Relaxed structures: BaTiO3

In BaTiO3 at 12 GPa, every Ti atom was replaced by Nb, Ru or Sn. Each began in the structure of BaTiO3, and the atoms and the lattice relaxed at 12 GPa within its symmetry.

BaTiO3 (Pm-3m), at 12 GPa, relaxed in PBEsol (VASP):
{"group": "Pm-3m", "cell": {"a": 3.895}, "sites": [["Ba", "1a", 0, 0, 0], ["O", "3c", 0, 0.5, 0.5], ["Ti", "1b", 0.5, 0.5, 0.5]]}

BaNbO3 (Pm-3m), at 12 GPa, relaxed in PBEsol (VASP):
{"group": "Pm-3m", "cell": {"a": 3.996}, "sites": [["Ba", "1a", 0, 0, 0], ["Nb", "1b", 0.5, 0.5, 0.5], ["O", "3c", 0, 0.5, 0.5]]}

BaRuO3 (Pm-3m), at 12 GPa, spin-polarized, relaxed in r2SCAN (VASP):
{"group": "Pm-3m", "cell": {"a": 3.942}, "sites": [["Ba", "1a", 0, 0, 0], ["O", "3c", 0, 0.5, 0.5], ["Ru", "1b", 0.5, 0.5, 0.5]]}

BaRuO3 (Pm-3m), at 12 GPa, spin-polarized, relaxed in PBEsol (VASP) (doubtful):
{"group": "Pm-3m", "cell": {"a": 3.898}, "sites": [["Ba", "1a", 0, 0, 0], ["O", "3c", 0, 0.5, 0.5], ["Ru", "1b", 0.5, 0.5, 0.5]]}

BaSnO3 (Pm-3m), at 12 GPa, relaxed in r2SCAN (VASP):
{"group": "Pm-3m", "cell": {"a": 4.047}, "sites": [["Ba", "1a", 0, 0, 0], ["O", "3c", 0, 0.5, 0.5], ["Sn", "1b", 0.5, 0.5, 0.5]]}

BaSnO3 (Pm-3m), at 12 GPa, relaxed in PBEsol (VASP):
{"group": "Pm-3m", "cell": {"a": 4.033}, "sites": [["Ba", "1a", 0, 0, 0], ["O", "3c", 0, 0.5, 0.5], ["Sn", "1b", 0.5, 0.5, 0.5]]}

BaSnO3 (Pm-3m), at 12 GPa, relaxed in LDA (GPAW):
{"group": "Pm-3m", "cell": {"a": 3.996}, "sites": [["Ba", "1a", 0, 0, 0], ["O", "3c", 0, 0.5, 0.5], ["Sn", "1b", 0.5, 0.5, 0.5]]}
